Relaxed structures: Ga2AsSb

In Ga2AsSb, one As atom in 7 was replaced by Ge or Se. All runs used one cell of 28 atoms, in which the atoms and the lattice relaxed.

Se substituting for As in Ga2AsSb (R3m), 1 in 7, relaxed in PBEsol (VASP):
{"group": "R3", "cell": {"a": 11.124, "c": 20.38}, "sites": [["As", "9b", 0.0463, 0.2358, 0.8632], ["As", "9b", 0.1419, 0.7115, 0.1967], ["Ga", "3a", 0, 0, 0.0735], ["Ga", "3a", 0, 0, 0.5659], ["Ga", "9b", 0.0459, 0.2367, 0.7428], ["Ga", "9b", 0.05, 0.2489, 0.2333], ["Ga", "9b", 0.1427, 0.7142, 0.0765], ["Ga", "9b", 0.143, 0.7134, 0.5665], ["Sb", "3a", 0, 0, 0.6959], ["Sb", "9b", 0.0473, 0.2371, 0.3632], ["Sb", "9b", 0.142, 0.7154, 0.6969], ["Se", "3a", 0, 0, 0.1972]]}
